Crystal record: IrRh3Zr4 (Im-3m)

IrRh3Zr4 was built from RhIn (Pm-3m) by replacing 25% of the Rh by Ir in an ordered pattern, then replacing In by Zr.

Method
Our DFT code relaxed the cell in r2SCAN, with our DFT code's soft PAW datasets, plane waves to 500 eV, Gaussian smearing of 0.1 eV. A copy was also relaxed with the hybrid HSE06 (our DFT code) and PBEsol (our DFT code).

Computing times, on virtual CPUs of a shared AMD EPYC server
Method | k-points | One run
r2SCAN (our DFT code) | 9×9×9 | 36 s on 1 CPU
PBEsol (our DFT code) | 9×9×9 | 31 s on 1 CPU
SCAN (VASP) | 9×9×9 | not given
HSE06 (our DFT code) | 7×7×7 | 31 s on 8 CPUs
RPA@r2SCAN (VASP) | n/a | not given
One run is the wall time to compute the 8-atom cell from scratch, at fixed geometry with those k-points, plus any analysis of its bands, orbitals and charges, which differs between methods. The RPA's time for a cell covers about twenty starts of its program, on the primitive cell and several k-meshes, which count as one run.

A machine-learned potential finds that this structure, once disturbed, distorts and gains at least 11 meV per atom. HSE06 tends to make a metal's bands too wide and its moments too large, so a GGA is often nearer to measurement. The density of states is a broadened average over interpolated bands, and can be 20% or more from the value at the Fermi level itself.

Structure
The crystal is cubic (Im-3m). Its primitive cell in fractional coordinates:
a, b, c = 5.688, 5.688, 5.688 Å; α, β, γ = 109.47°, 109.47°, 109.47°
Ir 0 0 0
Rh 0 0.5 0.5
Rh 0.5 0 0.5
Rh 0.5 0.5 0
Zr 0.5 0 0
Zr 0.5 0.5 0.5
Zr 0 0 0.5
Zr 0 0.5 0

Properties
Property | r2SCAN | HSE06 | PBEsol
Formation energy (eV/atom) | −0.832 | −0.919 | −0.767
Volume per atom (Å³) | 17.71 | 17.57 | 17.29
Bulk modulus (GPa) | n/a | 186 | 188
Density of states at E_F (states/eV per atom) | 0.84 | 0.69 | 0.88
Shear modulus (GPa) | n/a | n/a | 34
Debye temperature from elasticity (K) | n/a | n/a | 236

It has no band gap in r2SCAN, and the states at the Fermi level are mainly Zr d and Rh d. It has none in HSE06 either.

Stability
At 0 K, r2SCAN finds a vibration that is very soft or unstable, though PBEsol finds no imaginary vibration at the zone centre. The RPA's numerical error is about 5 meV per atom in a crystal with a clear gap and 15 in one without, or at times three times that, so it doesn't resolve smaller differences. In RPA@r2SCAN (VASP), at the r2SCAN geometry, this crystal's formation energy from the elements is −0.793 eV/atom.